Relaxed structures: W2FePt9

In W2FePt9, every Fe atom was replaced by Co or Ru. Each began in the structure of W2FePt9, and the atoms and the lattice relaxed within its symmetry.

W2FePt9 (P4/mmm), spin-polarized, relaxed in LDA (VASP):
{"group": "P4/mmm", "cell": {"a": 3.892, "c": 11.592}, "sites": [["Fe", "1a", 0, 0, 0], ["Pt", "1c", 0.5, 0.5, 0], ["Pt", "2e", 0, 0.5, 0.5], ["Pt", "2h", 0.5, 0.5, 0.333], ["Pt", "4i", 0, 0.5, 0.1662], ["W", "2g", 0, 0, 0.3261]]}

W2FePt9 (P4/mmm), spin-polarized, relaxed in r2SCAN-L (VASP) (doubtful):
{"group": "P4/mmm", "cell": {"a": 3.96, "c": 11.833}, "sites": [["Fe", "1a", 0, 0, 0], ["Pt", "1c", 0.5, 0.5, 0], ["Pt", "2e", 0, 0.5, 0.5], ["Pt", "2h", 0.5, 0.5, 0.3345], ["Pt", "4i", 0, 0.5, 0.1679], ["W", "2g", 0, 0, 0.3251]]}

W2FePt9 (P4/mmm), spin-polarized, relaxed in HISS (our DFT code):
{"group": "P4/mmm", "cell": {"a": 3.917, "c": 11.682}, "sites": [["Fe", "1a", 0, 0, 0], ["Pt", "1c", 0.5, 0.5, 0], ["Pt", "2e", 0, 0.5, 0.5], ["Pt", "2h", 0.5, 0.5, 0.3331], ["Pt", "4i", 0, 0.5, 0.1679], ["W", "2g", 0, 0, 0.3267]]}

W2CoPt9 (P4/mmm), spin-polarized, relaxed in PBEsol (our DFT code):
{"group": "P4/mmm", "cell": {"a": 3.913, "c": 11.575}, "sites": [["Co", "1a", 0, 0, 0], ["Pt", "1c", 0.5, 0.5, 0], ["Pt", "2e", 0, 0.5, 0.5], ["Pt", "2h", 0.5, 0.5, 0.3324], ["Pt", "4i", 0, 0.5, 0.1657], ["W", "2g", 0, 0, 0.3244]]}

W2CoPt9 (P4/mmm), spin-polarized, relaxed in HISS (our DFT code):
{"group": "P4/mmm", "cell": {"a": 3.926, "c": 11.564}, "sites": [["Co", "1a", 0, 0, 0], ["Pt", "1c", 0.5, 0.5, 0], ["Pt", "2e", 0, 0.5, 0.5], ["Pt", "2h", 0.5, 0.5, 0.3328], ["Pt", "4i", 0, 0.5, 0.1676], ["W", "2g", 0, 0, 0.3232]]}

W2RuPt9 (P4/mmm), relaxed in PBEsol (our DFT code):
{"group": "P4/mmm", "cell": {"a": 3.921, "c": 11.659}, "sites": [["Pt", "1c", 0.5, 0.5, 0], ["Pt", "2e", 0, 0.5, 0.5], ["Pt", "2h", 0.5, 0.5, 0.3343], ["Pt", "4i", 0, 0.5, 0.1693], ["Ru", "1a", 0, 0, 0], ["W", "2g", 0, 0, 0.3263]]}

W2RuPt9 (P4/mmm), relaxed in LDA (VASP):
{"group": "P4/mmm", "cell": {"a": 3.903, "c": 11.605}, "sites": [["Pt", "1c", 0.5, 0.5, 0], ["Pt", "2e", 0, 0.5, 0.5], ["Pt", "2h", 0.5, 0.5, 0.3341], ["Pt", "4i", 0, 0.5, 0.1691], ["Ru", "1a", 0, 0, 0], ["W", "2g", 0, 0, 0.3264]]}

W2RuPt9 (P4/mmm), relaxed in r2SCAN-L (VASP):
{"group": "P4/mmm", "cell": {"a": 3.972, "c": 11.802}, "sites": [["Pt", "1c", 0.5, 0.5, 0], ["Pt", "2e", 0, 0.5, 0.5], ["Pt", "2h", 0.5, 0.5, 0.3353], ["Pt", "4i", 0, 0.5, 0.1701], ["Ru", "1a", 0, 0, 0], ["W", "2g", 0, 0, 0.3255]]}

W2RuPt9 (P4/mmm), relaxed in HISS (our DFT code):
{"group": "P4/mmm", "cell": {"a": 3.947, "c": 11.499}, "sites": [["Pt", "1c", 0.5, 0.5, 0], ["Pt", "2e", 0, 0.5, 0.5], ["Pt", "2h", 0.5, 0.5, 0.3363], ["Pt", "4i", 0, 0.5, 0.171], ["Ru", "1a", 0, 0, 0], ["W", "2g", 0, 0, 0.3221]]}

W2RuPt9 (P4/mmm), relaxed in HSE06 (our DFT code):
{"group": "P4/mmm", "cell": {"a": 3.944, "c": 11.596}, "sites": [["Pt", "1c", 0.5, 0.5, 0], ["Pt", "2e", 0, 0.5, 0.5], ["Pt", "2h", 0.5, 0.5, 0.3358], ["Pt", "4i", 0, 0.5, 0.1706], ["Ru", "1a", 0, 0, 0], ["W", "2g", 0, 0, 0.3231]]}
